Computed properties of Sr2MgZr3N6 (C2/m)

Sr2MgZr3N6 was built from SrZrN2 (R-3m) by replacing 33.3% of the Sr by Mg in an ordered pattern.

Method
Structure relaxed by r2SCAN in the program VASP. Also run on that structure: the hybrid HSE06 (Quantum ESPRESSO). Relaxed separately: PBEsol (VASP).

Computing times, on virtual CPUs of a shared Intel Xeon server
Method | k-points | One run
r2SCAN (VASP) | 5×5×5 | not given
PBEsol (VASP) | 5×5×5 | not given
SCAN (VASP) | 5×5×5 | not given
mTASK (VASP) | 5×5×5 | not given
HSE06 (Quantum ESPRESSO) | 3×3×3 | 13 min on 16 CPUs
One run is the wall time to compute the 12-atom cell from scratch, at fixed geometry with those k-points, plus any analysis of its bands, orbitals and charges, which differs between methods.

The HSE06 k-mesh misses a band edge, which was reached by a step of 0.52 eV along the r2SCAN bands.

Structure
The crystal is monoclinic (C2/m). Its primitive cell in POSCAR format:
Sr2MgZr3N6
1.0
0 5.7839 0.0049
5.0119 -2.8919 -0.0024
0 1.923 -5.7068
N Mg Sr Zr
6 1 2 3
Direct
0.2237 0 0.2889
0.5814 0.6793 0.2922
0.9022 0.3207 0.2922
0.7763 0 0.7111
0.0978 0.6793 0.7078
0.4186 0.3207 0.7078
0 0 0
0.3326 0.6652 0
0.6674 0.3348 0
0.1629 0.3259 0.5
0.5 0 0.5
0.8371 0.6741 0.5

Properties
Property | Method and value
Band gap (eV) | r2SCAN gives 0.96, HSE06 gives 1.53, PBEsol gives 0.51
Formation energy (eV/atom) | r2SCAN gives −1.548, PBEsol gives −1.440
Volume per atom (Å³) | r2SCAN gives 13.79, PBEsol gives 13.52
Bulk modulus (GPa) | PBEsol gives 166
Harmonic-mean hole mass (m_e) | r2SCAN gives 0.44, PBEsol gives 0.42
Shear modulus (GPa) | PBEsol gives 109

In r2SCAN the gap is indirect; the valence edge is mainly N p; the conduction edge is mainly Zr d and Sr d.

Stability
At 0 K, PBEsol finds it unstable, with imaginary vibration at the zone centre (down to 104i cm⁻¹).